Relaxed structures: AlB2N3

In AlB2N3, every Al atom was replaced by Sc or In. Each began in the structure of AlB2N3, and the atoms and the lattice relaxed within its symmetry.

ScB2N3 (Amm2), unstable to distortion according to a learned potential, relaxed in rVV10:
{"group": "Amm2", "cell": {"a": 5.88, "b": 2.681, "c": 15.784}, "sites": [["B", "2a", 0, 0, 0.6322], ["B", "2a", 0, 0, 0.9937], ["B", "2b", 0.5, 0, 0.2236], ["B", "2b", 0.5, 0, 0.5869], ["N", "2a", 0, 0, 0.1761], ["N", "2a", 0, 0, 0.5386], ["N", "2a", 0, 0, 0.8999], ["N", "2b", 0.5, 0, 0.132], ["N", "2b", 0.5, 0, 0.4958], ["N", "2b", 0.5, 0, 0.7705], ["Sc", "2a", 0, 0, 0.3068], ["Sc", "2b", 0.5, 0, 0.9105]]}

ScB2N3 (Amm2), held on the lattice of AlB2N3, relaxed in rVV10:
{"group": "Amm2", "cell": {"a": 6.598, "b": 2.678, "c": 14.421}, "sites": [["B", "2a", 0, 0, 0.0107], ["B", "2a", 0, 0, 0.3707], ["B", "2b", 0.5, 0, 0.4066], ["B", "2b", 0.5, 0, 0.7669], ["N", "2a", 0, 0, 0.1072], ["N", "2a", 0, 0, 0.4677], ["N", "2a", 0, 0, 0.8295], ["N", "2b", 0.5, 0, 0.2239], ["N", "2b", 0.5, 0, 0.5017], ["N", "2b", 0.5, 0, 0.8629], ["Sc", "2a", 0, 0, 0.6973], ["Sc", "2b", 0.5, 0, 0.0882]]}
